Relaxed structures: Pd4Zn3Al

In Pd4Zn3Al, every Zn atom was replaced by Mg or Au. Each began in the structure of Pd4Zn3Al, and the atoms and the lattice relaxed within its symmetry.

Pd4Zn3Al (I4/mmm), relaxed in LDA (Quantum ESPRESSO):
{"group": "I4/mmm", "cell": {"a": 4.339, "c": 11.366}, "sites": [["Al", "2b", 0, 0, 0.5], ["Pd", "8g", 0, 0.5, 0.1242], ["Zn", "2a", 0, 0, 0], ["Zn", "4e", 0, 0, 0.2485]]}

Pd4Zn3Al (I4/mmm), relaxed in HISS+SOC (our DFT code):
{"group": "I4/mmm", "cell": {"a": 4.403, "c": 11.609}, "sites": [["Al", "2b", 0, 0, 0.5], ["Pd", "8g", 0, 0.5, 0.1233], ["Zn", "2a", 0, 0, 0], ["Zn", "4e", 0, 0, 0.2488]]}

Pd4Mg3Al (I4/mmm), relaxed in PBEsol (our DFT code):
{"group": "I4/mmm", "cell": {"a": 4.35, "c": 12.78}, "sites": [["Al", "2b", 0, 0, 0.5], ["Mg", "2a", 0, 0, 0], ["Mg", "4e", 0, 0, 0.2501], ["Pd", "8g", 0, 0.5, 0.1191]]}

Pd4Mg3Al (I4/mmm), relaxed in r2SCAN+SOC (our DFT code):
{"group": "I4/mmm", "cell": {"a": 4.392, "c": 12.659}, "sites": [["Al", "2b", 0, 0, 0.5], ["Mg", "2a", 0, 0, 0], ["Mg", "4e", 0, 0, 0.2505], ["Pd", "8g", 0, 0.5, 0.1196]]}

Pd4Mg3Al (I4/mmm), relaxed in HSE06 (our DFT code):
{"group": "I4/mmm", "cell": {"a": 4.428, "c": 12.545}, "sites": [["Al", "2b", 0, 0, 0.5], ["Mg", "2a", 0, 0, 0], ["Mg", "4e", 0, 0, 0.2508], ["Pd", "8g", 0, 0.5, 0.1195]]}

Pd4Mg3Al (I4/mmm), relaxed in HISS+SOC (our DFT code):
{"group": "I4/mmm", "cell": {"a": 4.432, "c": 12.503}, "sites": [["Al", "2b", 0, 0, 0.5], ["Mg", "2a", 0, 0, 0], ["Mg", "4e", 0, 0, 0.251], ["Pd", "8g", 0, 0.5, 0.1195]]}

Pd4Au3Al (I4/mmm), relaxed in LDA (Quantum ESPRESSO):
{"group": "I4/mmm", "cell": {"a": 4.046, "c": 14.603}, "sites": [["Al", "2b", 0, 0, 0.5], ["Au", "2a", 0, 0, 0], ["Au", "4e", 0, 0, 0.2494], ["Pd", "8g", 0, 0.5, 0.1193]]}

Pd4Au3Al (I4/mmm), relaxed in TM (VASP):
{"group": "I4/mmm", "cell": {"a": 4.099, "c": 14.687}, "sites": [["Al", "2b", 0, 0, 0.5], ["Au", "2a", 0, 0, 0], ["Au", "4e", 0, 0, 0.2493], ["Pd", "8g", 0, 0.5, 0.1189]]}

Pd4Au3Al (I4/mmm), relaxed in r2SCAN+SOC (our DFT code):
{"group": "I4/mmm", "cell": {"a": 4.117, "c": 14.746}, "sites": [["Al", "2b", 0, 0, 0.5], ["Au", "2a", 0, 0, 0], ["Au", "4e", 0, 0, 0.2492], ["Pd", "8g", 0, 0.5, 0.1184]]}

Pd4Au3Al (I4/mmm), relaxed in HSE06 (our DFT code):
{"group": "I4/mmm", "cell": {"a": 4.159, "c": 14.528}, "sites": [["Al", "2b", 0, 0, 0.5], ["Au", "2a", 0, 0, 0], ["Au", "4e", 0, 0, 0.2491], ["Pd", "8g", 0, 0.5, 0.1175]]}

Pd4Au3Al (I4/mmm), relaxed in HISS+SOC (our DFT code):
{"group": "I4/mmm", "cell": {"a": 4.15, "c": 14.479}, "sites": [["Al", "2b", 0, 0, 0.5], ["Au", "2a", 0, 0, 0], ["Au", "4e", 0, 0, 0.2492], ["Pd", "8g", 0, 0.5, 0.1175]]}

Pd4Au3Al (I4/mmm), held on the lattice of Pd4Zn3Al, relaxed in r2SCAN (our DFT code):
{"group": "I4/mmm", "cell": {"a": 4.392, "c": 11.605}, "sites": [["Al", "2b", 0, 0, 0.5], ["Au", "2a", 0, 0, 0], ["Au", "4e", 0, 0, 0.2509], ["Pd", "8g", 0, 0.5, 0.1194]]}

Pd4Au3Al (I4/mmm), held on the lattice of Pd4Zn3Al, relaxed in PBEsol (our DFT code):
{"group": "I4/mmm", "cell": {"a": 4.384, "c": 11.483}, "sites": [["Al", "2b", 0, 0, 0.5], ["Au", "2a", 0, 0, 0], ["Au", "4e", 0, 0, 0.2507], ["Pd", "8g", 0, 0.5, 0.1199]]}

Pd4Au3Al (I4/mmm), held on the lattice of Pd4Zn3Al, relaxed in r2SCAN+SOC (our DFT code):
{"group": "I4/mmm", "cell": {"a": 4.39, "c": 11.612}, "sites": [["Al", "2b", 0, 0, 0.5], ["Au", "2a", 0, 0, 0], ["Au", "4e", 0, 0, 0.2508], ["Pd", "8g", 0, 0.5, 0.1195]]}

Pd4Au3Al (I4/mmm), held on the lattice of Pd4Zn3Al, relaxed in HSE06 (our DFT code):
{"group": "I4/mmm", "cell": {"a": 4.42, "c": 11.605}, "sites": [["Al", "2b", 0, 0, 0.5], ["Au", "2a", 0, 0, 0], ["Au", "4e", 0, 0, 0.2508], ["Pd", "8g", 0, 0.5, 0.1194]]}

Pd4Au3Al (I4/mmm), held on the lattice of Pd4Zn3Al, relaxed in HISS+SOC (our DFT code):
{"group": "I4/mmm", "cell": {"a": 4.403, "c": 11.61}, "sites": [["Al", "2b", 0, 0, 0.5], ["Au", "2a", 0, 0, 0], ["Au", "4e", 0, 0, 0.2505], ["Pd", "8g", 0, 0.5, 0.1194]]}
